Relaxed structures: ZnIn2S4

Sheets with different numbers of (0001) layers were taken from layered ZnIn2S4, stacked as in the bulk. Each sheet stands free in vacuum, and its atoms and in-plane lattice relaxed.

ZnIn2S4 (P63mc), relaxed in r2SCAN+D3(BJ)-ATM:
{"group": "P6_3mc", "cell": {"a": 3.877, "c": 24.52}, "sites": [["In", "2b", "1/3", "2/3", 0.4054], ["In", "2b", "1/3", "2/3", 0.7433], ["S", "2a", 0, 0, 0.1926], ["S", "2a", 0, 0, 0.4484], ["S", "2b", "1/3", "2/3", 0.306], ["S", "2b", "1/3", "2/3", 0.5667], ["Zn", "2a", 0, 0, 0.0871]]}

A sheet of ZnIn2S4 (P63mc), 1 layer, relaxed in r2SCAN+D3(BJ):
7
Lattice="3.8697 0 0 -1.9348 3.3512 0 0 0 22.3949" pbc="T T F"
S 0 0 6.417
In 1.935 1.117 7.552
S 1.935 1.117 9.944
In 0 2.234 11.554
S 0 0 12.754
Zn 0 0 15.618
S 0 2.234 15.873

A sheet of ZnIn2S4 (P63mc), 1 layer, relaxed in PBE+D3(BJ):
7
Lattice="3.8826 0 0 -1.9413 3.3624 0 0 0 22.3949" pbc="T T F"
S 0 0 6.411
In 1.941 1.121 7.564
S 1.941 1.121 9.973
In 0 2.242 11.569
S 0 0 12.789
Zn 0 0 15.538
S 0 2.242 15.868

A sheet of ZnIn2S4 (P63mc), 1 layer, relaxed in r2SCAN+D3(BJ)-ATM:
7
Lattice="3.8723 0 0 -1.9362 3.3535 0 0 0 22.3949" pbc="T T F"
S 0 0 6.413
In 1.936 1.118 7.547
S 1.936 1.118 9.939
In 0 2.236 11.55
S 0 0 12.749
Zn 0 0 15.636
S 0 2.236 15.878

A sheet of ZnIn2S4 (P63mc), 2 layers, relaxed in r2SCAN+D3(BJ):
14
Lattice="3.8701 0 0 -1.9351 3.3516 0 0 0 34.5706" pbc="T T F"
S 0 0 6.327
In 1.935 1.117 7.45
S 1.935 1.117 9.862
In 0 2.234 11.443
S 0 0 12.662
Zn 0 0 15.364
S 0 2.234 15.748
S 0 0 18.773
In 0 2.234 19.864
S 0 2.234 22.274
In 1.935 1.117 23.848
S 0 0 25.07
Zn 0 0 27.794
S 1.935 1.117 28.175

A sheet of ZnIn2S4 (P63mc), 2 layers, relaxed in PBE+D3(BJ):
14
Lattice="3.8804 0 0 -1.9402 3.3605 0 0 0 34.5706" pbc="T T F"
S 0 0 6.351
In 1.94 1.12 7.493
S 1.94 1.12 9.923
In 0 2.24 11.491
S 0 0 12.731
Zn 0 0 15.36
S 0 2.24 15.807
S 0 0 18.716
In 0 2.24 19.82
S 0 2.24 22.25
In 1.94 1.12 23.809
S 0 0 25.053
Zn 0 0 27.697
S 1.94 1.12 28.151

A sheet of ZnIn2S4 (P63mc), 2 layers, relaxed in r2SCAN+D3(BJ)-ATM:
14
Lattice="3.8741 0 0 -1.9371 3.3551 0 0 0 34.5706" pbc="T T F"
S 0 0 6.309
In 1.937 1.118 7.43
S 1.937 1.118 9.841
In 0 2.237 11.424
S 0 0 12.641
Zn 0 0 15.36
S 0 2.237 15.735
S 0 0 18.786
In 0 2.237 19.877
S 0 2.237 22.287
In 1.937 1.118 23.864
S 0 0 25.084
Zn 0 0 27.823
S 1.937 1.118 28.194
